Relaxed structures: Si4CGe3

One point defect at a time was put into Si4CGe3: C interstitial; Cu interstitial. The perfect cell has 64 atoms. Its lattice was held, and the atoms relaxed.

Si4CGe3 (C2), relaxed in r2SCAN:
{"group": "C2", "cell": {"a": 11.687, "b": 5.252, "c": 10.408, "beta": 116.77}, "sites": [["C", "4c", 0.1157, 0.2485, 0.1732], ["Ge", "4c", 0.1197, 0.7493, 0.9365], ["Ge", "4c", 0.1327, 0.7503, 0.4359], ["Ge", "4c", 0.1333, 0.2481, 0.6992], ["Si", "2a", 0, 0.4419, 0], ["Si", "2b", 0, 0.4966, 0.5], ["Si", "4c", 0.018, 0.0383, 0.241], ["Si", "4c", 0.2281, 0.4548, 0.3394], ["Si", "4c", 0.229, 0.0416, 0.1269]]}

Si4CGe3 (C2), relaxed in PBEsol:
{"group": "C2", "cell": {"a": 11.665, "b": 5.248, "c": 10.38, "beta": 116.77}, "sites": [["C", "4c", 0.1149, 0.2489, 0.1721], ["Ge", "4c", 0.1191, 0.7484, 0.9358], ["Ge", "4c", 0.1335, 0.7509, 0.436], ["Ge", "4c", 0.1341, 0.2477, 0.6998], ["Si", "2a", 0, 0.4406, 0], ["Si", "2b", 0, 0.4969, 0.5], ["Si", "4c", 0.0186, 0.0398, 0.2412], ["Si", "4c", 0.2273, 0.4528, 0.3379], ["Si", "4c", 0.2281, 0.0426, 0.1263]]}

A neutral C interstitial in Si4CGe3 (C2), 64-atom cell, relaxed in r2SCAN:
65
Lattice="0 10.504 0 4.6809 5.252 -9.2959 -11.6866 0 0.0078" pbc="T T T"
Si 4.578 7.556 -9.283
Si -1.129 10.166 -8.958
Ge 2.941 14.442 -8.804
Ge 2.931 9.184 -8.675
Ge -2.879 6.542 -8.641
Ge -2.853 11.832 -8.646
Si -4.937 5.454 -8.077
Si 0.893 8.101 -8.062
Si -4.945 10.731 -8.131
Si 0.914 13.338 -8.122
C -6.488 6.555 -7.702
C -6.471 11.811 -7.691
C -0.614 14.456 -7.694
C -0.586 9.162 -7.448
Si -7.978 5.457 -7.175
Si -2.075 8.05 -6.979
Si -7.928 10.708 -7.045
Si -2.073 13.366 -7.025
Ge -4.136 9.166 -6.552
Ge -4.125 3.932 -6.46
Ge 1.72 6.556 -6.489
Ge 1.716 11.807 -6.478
Si -5.942 7.659 -6.171
Si -5.909 12.871 -6.169
Si -0.071 5.016 -6.142
Si -0.04 10.265 -5.988
Ge -7.541 3.898 -5.499
Ge -1.631 6.556 -5.203
Ge -7.498 9.212 -5.219
Ge -1.643 11.822 -5.226
Si -3.491 10.44 -4.703
Si -3.487 5.251 -4.633
Si -9.334 7.852 -4.614
Si -9.29 13.11 -4.648
Ge 0.562 3.936 -4.082
Ge -5.356 6.588 -4.105
Ge -5.31 11.779 -4.105
Ge 0.533 9.19 -3.956
Si -6.988 4.974 -3.534
Si -0.969 2.372 -3.182
Si -1.078 7.655 -3.129
Si -6.904 10.301 -3.124
Ge -2.67 3.961 -2.857
Ge -8.695 6.499 -2.798
Ge -2.914 9.16 -2.824
Ge -8.678 11.877 -2.732
Si -4.665 2.855 -2.448
C -6.138 3.961 -2.26
Si 0.899 5.457 -2.257
Si -4.951 8.035 -2.224
Si 0.964 10.721 -2.191
C -0.546 1.289 -1.612
C -0.545 6.569 -1.603
C -6.381 9.178 -1.606
Si -2.076 5.469 -1.161
Si -7.893 8.055 -1.177
Si -2.136 10.742 -1.239
Si -8.182 2.903 -0.973
C -6.669 3.954 -0.973
Ge -4.186 1.392 -0.621
Ge -4.182 6.501 -0.559
Ge -9.956 9.17 -0.561
Ge -10.204 3.96 -0.538
Si -0.001 7.585 -0.01
Si -5.849 10.219 -0.018

A neutral C interstitial in Si4CGe3 (C2), 64-atom cell, relaxed in PBEsol:
65
Lattice="0 10.4956 0 4.6706 5.2478 -9.2697 -11.665 0 0.0058" pbc="T T T"
Si 4.558 7.538 -9.256
Si -1.12 10.161 -8.922
Ge 2.931 14.427 -8.788
Ge -2.869 6.53 -8.609
Ge 2.924 9.173 -8.639
Ge -2.843 11.822 -8.612
Si -4.937 5.456 -8.055
Si -4.944 10.728 -8.129
Si 0.904 13.334 -8.103
Si 0.88 8.099 -8.042
C -6.482 6.552 -7.693
C -6.463 11.802 -7.684
C -0.616 14.449 -7.685
C -0.587 9.155 -7.421
Si -7.968 5.463 -7.169
Si -2.067 8.047 -6.956
Si -7.906 10.709 -7.024
Si -2.063 13.371 -7.001
Ge -4.138 9.151 -6.559
Ge 1.71 6.552 -6.471
Ge 1.708 11.798 -6.464
Ge -4.125 3.93 -6.44
Si -5.938 7.643 -6.171
Si -5.894 12.844 -6.167
Si -0.076 5.004 -6.14
Si -0.038 10.25 -5.97
Ge -7.522 3.891 -5.51
Ge -1.623 6.55 -5.182
Ge -7.476 9.21 -5.203
Ge -1.635 11.819 -5.212
Si -3.484 10.424 -4.707
Si -3.487 5.247 -4.61
Si -9.315 7.847 -4.598
Si -9.265 13.098 -4.633
Ge 0.558 3.936 -4.078
Ge -5.363 6.586 -4.093
Ge -5.305 11.762 -4.098
Ge 0.529 9.186 -3.933
Si -6.99 4.956 -3.529
Si -0.953 2.355 -3.161
Si -1.075 7.643 -3.106
Si -6.887 10.281 -3.102
Ge -2.644 3.958 -2.842
Ge -8.675 6.491 -2.78
Ge -2.909 9.15 -2.82
Ge -8.649 11.868 -2.713
Si -4.655 2.857 -2.454
C -6.133 3.955 -2.255
Si 0.886 5.466 -2.262
Si -4.949 8.034 -2.219
Si 0.963 10.723 -2.179
C -0.543 1.284 -1.598
C -0.542 6.568 -1.588
C -6.365 9.172 -1.593
Si -7.869 8.053 -1.168
Si -2.135 10.743 -1.241
Si -2.063 5.473 -1.146
Si -8.166 2.909 -0.958
C -6.65 3.955 -0.96
Ge -4.188 1.392 -0.627
Ge -10.206 3.954 -0.554
Ge -4.175 6.492 -0.563
Ge -9.935 9.158 -0.561
Si 0 7.575 -0.009
Si -5.836 10.204 -0.02

A neutral Cu interstitial in Si4CGe3 (C2), 64-atom cell, relaxed in r2SCAN:
65
Lattice="0 10.504 0 4.6809 5.252 -9.2959 -11.6866 0 0.0078" pbc="T T T"
Si 4.672 7.567 -9.285
Ge -2.89 6.557 -8.719
Ge 2.968 9.181 -8.713
Ge -2.887 11.819 -8.706
Ge 2.936 14.431 -8.724
Si -4.955 5.467 -8.118
Si 0.899 8.116 -8.123
Si -4.961 10.74 -8.146
Si 0.876 13.348 -8.127
C -6.499 6.545 -7.682
C -0.653 9.181 -7.702
C -6.499 11.815 -7.697
C -0.658 14.438 -7.704
Si -7.967 5.45 -7.069
Si -2.102 8.073 -7.073
Si -7.953 10.711 -7.062
Si -2.115 13.344 -7.066
Ge -4.189 9.137 -6.592
Ge -4.156 3.932 -6.505
Ge 1.676 6.558 -6.518
Ge 1.681 11.805 -6.52
Si -0.125 5.02 -6.173
Si -0.095 10.245 -6.159
Si -5.962 12.911 -6.172
Si -5.978 7.624 -6.147
Ge -7.543 3.938 -5.253
Ge -1.685 6.566 -5.257
Ge -7.53 9.191 -5.254
Ge -1.668 11.797 -5.285
Si -3.544 5.247 -4.667
Si 2.304 7.86 -4.664
Si -3.538 10.397 -4.747
Si 2.299 13.098 -4.662
Ge 0.45 3.954 -4.09
Ge -5.395 6.566 -4.06
Ge 0.462 9.193 -4.059
Ge -5.446 11.821 -4.085
Si -6.974 5.024 -3.167
Si -1.09 7.623 -3.172
Si -6.961 10.244 -3.156
Si -1.055 2.369 -3.129
Cu -3.207 11.932 -3.003
Ge -2.931 3.987 -2.788
Ge -8.764 6.557 -2.806
Ge -2.901 9.143 -2.832
Ge -8.739 11.806 -2.801
Si 0.878 5.45 -2.261
Si -5.016 2.877 -2.233
Si -4.96 8.072 -2.249
Si 0.922 10.693 -2.244
C -0.503 1.301 -1.584
C -6.461 3.962 -1.605
C -0.569 6.555 -1.621
C -6.414 9.174 -1.62
Si -7.975 2.851 -1.181
Si -2.104 5.485 -1.162
Si -7.955 8.088 -1.186
Si -2.07 10.734 -1.205
Ge -4.203 1.319 -0.578
Ge -10.032 3.94 -0.601
Ge -4.183 6.559 -0.597
Ge -10.012 9.176 -0.586
Si -5.884 4.953 0
Si -0.033 7.572 -0.019
Si -5.889 10.182 -0.015

A neutral Cu interstitial in Si4CGe3 (C2), 64-atom cell, relaxed in PBEsol:
65
Lattice="0 10.4956 0 4.6706 5.2478 -9.2697 -11.665 0 0.0058" pbc="T T T"
Si 4.662 7.554 -9.256
Ge -2.883 6.548 -8.688
Ge 2.966 9.169 -8.681
Ge -2.877 11.806 -8.674
Ge 2.93 14.413 -8.694
Si -4.955 5.469 -8.102
Si 0.889 8.117 -8.108
Si -4.961 10.741 -8.135
Si 0.864 13.342 -8.111
C -6.492 6.538 -7.669
C -0.657 9.176 -7.691
C -6.491 11.809 -7.686
C -0.662 14.428 -7.693
Si -7.95 5.45 -7.049
Si -2.092 8.074 -7.049
Si -7.933 10.711 -7.041
Si -2.106 13.342 -7.042
Ge -4.193 9.122 -6.594
Ge -4.155 3.929 -6.493
Ge 1.666 6.552 -6.506
Ge 1.671 11.794 -6.509
Si -0.131 5.011 -6.173
Si -0.098 10.227 -6.157
Si -5.955 12.893 -6.17
Si -5.974 7.605 -6.142
Ge -1.656 11.79 -5.267
Ge -7.523 3.936 -5.237
Ge -1.674 6.565 -5.24
Ge -7.508 9.188 -5.239
Si -3.538 5.244 -4.653
Si 2.299 7.857 -4.651
Si -3.532 10.383 -4.745
Si 2.291 13.087 -4.646
Ge 0.438 3.957 -4.084
Ge -5.443 11.816 -4.076
Ge -5.394 6.564 -4.048
Ge 0.451 9.191 -4.049
Si -1.047 2.36 -3.107
Si -6.96 5.011 -3.145
Si -1.084 7.608 -3.148
Si -6.943 10.227 -3.136
Cu -3.202 11.912 -2.996
Ge -2.919 3.98 -2.773
Ge -8.744 6.551 -2.794
Ge -2.89 9.137 -2.822
Ge -8.715 11.795 -2.788
Si 0.87 5.453 -2.258
Si -5.013 2.883 -2.232
Si -4.955 8.074 -2.246
Si 0.915 10.692 -2.239
C -0.498 1.302 -1.57
C -6.448 3.963 -1.592
C -0.564 6.552 -1.607
C -6.398 9.167 -1.608
Si -7.953 2.854 -1.171
Si -2.092 5.486 -1.15
Si -7.932 8.087 -1.177
Si -2.059 10.731 -1.195
Ge -4.199 1.313 -0.583
Ge -10.018 3.932 -0.609
Ge -4.179 6.548 -0.603
Ge -9.996 9.164 -0.591
Si -5.873 4.942 -0.001
Si -0.033 7.56 -0.018
Si -5.879 10.167 -0.017
